Relaxed structures: CsPbI3

In CsPbI3, every Pb atom was replaced by Sr, Sn or Ba. Each began in the structure of CsPbI3, and the atoms and the lattice relaxed within its symmetry.

CsPbI3 (Pm-3m), unstable to distortion according to a learned potential, relaxed in PBEsol (our DFT code):
{"group": "Pm-3m", "cell": {"a": 6.26}, "sites": [["Cs", "1b", 0.5, 0.5, 0.5], ["I", "3d", 0, 0, 0.5], ["Pb", "1a", 0, 0, 0]]}

CsSrI3 (Pm-3m), unstable to distortion according to a learned potential, relaxed in PBEsol (our DFT code) (doubtful):
{"group": "Pm-3m", "cell": {"a": 6.33}, "sites": [["Cs", "1b", 0.5, 0.5, 0.5], ["I", "3d", 0, 0, 0.5], ["Sr", "1a", 0, 0, 0]]}

CsSnI3 (Pm-3m), unstable to distortion according to a learned potential, relaxed in PBEsol (our DFT code):
{"group": "Pm-3m", "cell": {"a": 6.157}, "sites": [["Cs", "1b", 0.5, 0.5, 0.5], ["I", "3d", 0, 0, 0.5], ["Sn", "1a", 0, 0, 0]]}

CsBaI3 (Pm-3m), unstable to distortion according to a learned potential, relaxed in PBEsol (our DFT code):
{"group": "Pm-3m", "cell": {"a": 6.618}, "sites": [["Ba", "1a", 0, 0, 0], ["Cs", "1b", 0.5, 0.5, 0.5], ["I", "3d", 0, 0, 0.5]]}

CsBaI3 (Pm-3m), unstable to distortion according to a learned potential, relaxed in PBE (ABINIT):
{"group": "Pm-3m", "cell": {"a": 6.757}, "sites": [["Ba", "1a", 0, 0, 0], ["Cs", "1b", 0.5, 0.5, 0.5], ["I", "3d", 0, 0, 0.5]]}

CsBaI3 (Pm-3m), held on the lattice of CsPbI3, relaxed in PBEsol (our DFT code):
{"group": "Pm-3m", "cell": {"a": 6.26}, "sites": [["Ba", "1a", 0, 0, 0], ["Cs", "1b", 0.5, 0.5, 0.5], ["I", "3d", 0, 0, 0.5]]}
